Orthorhombic TbRh4Co from first principles

The starting structure is that of NdNiIn4 (Cmcm), with Nd replaced by Tb, Ni replaced by Co, and In replaced by Rh.

Method
VASP relaxed the atoms and the lattice in PBE, with PBE PAW potentials (Co, Rh_pv, Tb_3), a 520 eV cutoff, Gaussian smearing of 0.1 eV and 7×4×2 k-points along the computed cell's own vectors. The spins are collinear and spin–orbit coupling is left out, so no moment has an orbital part. An atom's moment is the part within a sphere round it, so the atoms' moments needn't add up to the cell's. In a test, such moments on V to Ni lay typically 0.2 to 0.4 μB from measured ordered moments. In a test, a search of spin orders like the one below ended with antiparallel spins for three in four known antiferromagnets, and with parallel ones for seven in eight ferromagnets.

Computing times, on virtual CPUs of a shared Intel Xeon server
Method | k-points | Work | Runs | Total CPU time
PBE (VASP) | 7×4×2 | 1 cell of 24 atoms, relaxed | 9 | 19 h
A total includes any relaxation, mostly from another method's geometry, and further runs for band edges, spin states, other properties or references, whose cells and meshes can differ.

A machine-learned potential finds that the relaxed structure, once disturbed, distorts and gains about 12 meV per atom or more. The 4f electrons of Tb are frozen in the core, as in Tb³⁺, so no computed moment includes theirs. By Hund's rules the free ion has 9 μB, from spin and orbit together, and a crystal's field can lower that. The PBE formation energy is against the pure elements, each relaxed by the same method, and has no fitted corrections. In a test on known compounds, such values lay typically 0.05 eV per atom from measured enthalpies, and over 0.18 in one case of ten. It doesn't show whether the crystal is stable against other compounds.

Structure
The crystal is orthorhombic (Cmcm). Its 24-atom cell in extended XYZ format, in Å:
24
Lattice="3.8518 0 0 0 0 6.5435 0 -15.3382 0" pbc="T T T"
Co 1.926 -11.384 4.908
Co 1.926 -3.954 1.636
Co 0 -3.715 4.908
Co 0 -11.623 1.636
Rh 1.926 0 0
Rh 1.926 0 3.272
Rh 1.926 -8.933 4.908
Rh 1.926 -6.405 1.636
Rh 1.926 -2.7 6.193
Rh 1.926 -12.638 0.35
Rh 1.926 -2.7 3.622
Rh 1.926 -12.638 2.922
Rh 0 -7.669 0
Rh 0 -7.669 3.272
Rh 0 -1.264 4.908
Rh 0 -14.075 1.636
Rh 0 -10.369 6.193
Rh 0 -4.969 0.35
Rh 0 -10.369 3.622
Rh 0 -4.969 2.922
Tb 1.926 -6.08 4.908
Tb 1.926 -9.259 1.636
Tb 0 -13.749 4.908
Tb 0 -1.589 1.636

Spin moments in μB, without the 4f electrons of Tb, in the same order of atoms:
PBE: 1.68 −1.68 −1.68 1.68 0.00 0.00 0.29 −0.29 −0.50 0.50 −0.50 0.50 0.00 0.00 −0.29 0.29 0.50 −0.50 0.50 −0.50 0.03 −0.03 −0.03 0.03

Results
Net spin moment of the 24-atom cell, without the 4f electrons of Tb: PBE gives 0.00 μB
Formation energy: PBE gives −0.190 eV/atom
Volume: PBE gives 16.11 Å³ per atom

In PBE the state given has antiparallel spins that cancel, and no gap or one of under 0.1 eV. Its spins started with sizes of 2.5 μB on Co. The cell was doubled to hold this order. The crystal was first relaxed from a start with parallel spins, and two other patterns of signs were then tried at that geometry. The lower lay 6 meV per atom of Co below the first state, so it was relaxed in its turn and is the one given. The first had parallel spins, with a net moment of 11.31 μB for this cell. So small a difference leaves the true order open. The relaxation kept the symmetry of the atoms and their starting spins. Any distortions of under 0.02 Å were then averaged out.